Crystal record: SrCa2Zn (P4mm)

This crystal was built from SrCa2Al (P4mm) by replacing Al by Zn.

Method
Our DFT code relaxed the cell in r2SCAN, with our DFT code's soft PAW datasets, plane waves to 500 eV, Gaussian smearing of 0.1 eV. A copy was also relaxed with the hybrid HSE06 (our DFT code).

Computing times, on virtual CPUs of a shared AMD EPYC server
Method | k-points | One run
r2SCAN (our DFT code) | 10×10×4 | 46 s on 1 CPU
HSE06 (our DFT code) | 8×8×3 | 51 s on 2 CPUs
One run is the wall time to compute the 4-atom cell from scratch, at fixed geometry with those k-points, plus any analysis of its bands, orbitals and charges, which differs between methods.

The plasma energy is the unscreened one, from the bands' slopes on the Fermi surface, which was sampled on a fine grid of its own, and not on the k-mesh. It is not the plasmon's energy, which is shifted by transitions between bands. Among metals that have been measured, Drude fits to optical data mostly come within 10% of such values for simple and noble metals. They are up to about 40% lower for transition metals and their compounds, and lower still for strongly correlated ones. The mean over directions is a root mean square. The resistivity is only the part that phonons cause in a perfect, ordered crystal, by the Boltzmann equation with harmonic phonons and no thermal expansion. In tests, half of 74 compounds measured 1.1 to 2 times r2SCAN's value, or 1.2 to 2.1 times PBEsol's, in part from their defects. A quarter measured more, carbides often several times as much, and a few about a third less than was computed. The mean over directions is the inverse of the mean conductivity, and is near a polycrystal's value. HSE06 tends to make a metal's bands too wide and its moments too large, so a GGA is often nearer to measurement.

Properties
Property | r2SCAN | HSE06
Formation energy (eV/atom) | −0.097 | −0.080
Volume per atom (Å³) | 36.06 | 37.11
Resistivity from phonons at 300 K (mean over directions), in μΩ cm | 23.6 | n/a
Drude plasma energy (mean over directions), in eV | 3.81 | n/a

It has no band gap in r2SCAN. It has none in HSE06 either. LDA in the program GPAW disagrees on the volume per atom, giving 32.22 Å³. Local-orbital PBEsol in the program SIESTA disagrees on the volume per atom, giving 32.71 Å³.

Stability
At 0 K, r2SCAN finds no imaginary vibration in a supercell of 72 atoms.

Structure
data_SrCa2Zn
_symmetry_space_group_name_H-M 'P4mm'
_symmetry_Int_Tables_number 99
_cell_length_a 3.88
_cell_length_b 3.88
_cell_length_c 9.584
_cell_angle_alpha 90
_cell_angle_beta 90
_cell_angle_gamma 90
loop_
_atom_site_label
_atom_site_fract_x
_atom_site_fract_y
_atom_site_fract_z
Zn1 0.5 0.5 0.211
Ca1 0 0 0.3796
Ca2 0.5 0.5 0.676
Sr1 0 0 0.0059